Relaxed structures: Li2HfWO6

One point defect at a time was put into Li2HfWO6: O vacancy (site 2 of 2); Li interstitial. The perfect cell has 40 atoms. Its lattice was held, and the atoms relaxed.

A neutral Li interstitial in Li2HfWO6 (R3), 40-atom cell, spin-polarized, relaxed in PBE (VASP):
{"group": "R3", "cell": {"a": 10.414, "c": 13.941}, "sites": [["Hf", "3a", 0, 0, 0.0202], ["Hf", "9b", 0.1704, 0.8295, 0.3363], ["Li", "3a", 0, 0, 0.2472], ["Li", "3a", 0, 0, 0.6824], ["Li", "3a", 0, 0, 0.8351], ["Li", "9b", 0.1654, 0.8301, 0.5584], ["Li", "9b", 0.1655, 0.83, 0.0554], ["O", "9b", 0.0017, 0.1782, 0.7657], ["O", "9b", 0.0043, 0.693, 0.7658], ["O", "9b", 0.0198, 0.1637, 0.426], ["O", "9b", 0.0213, 0.3451, 0.9265], ["O", "9b", 0.0253, 0.8566, 0.9273], ["O", "9b", 0.1478, 0.6797, 0.9291], ["O", "9b", 0.1541, 0.1402, 0.5885], ["O", "9b", 0.174, 0.021, 0.102], ["W", "3a", 0, 0, 0.4964], ["W", "9b", 0.0031, 0.5013, 0.5091]]}
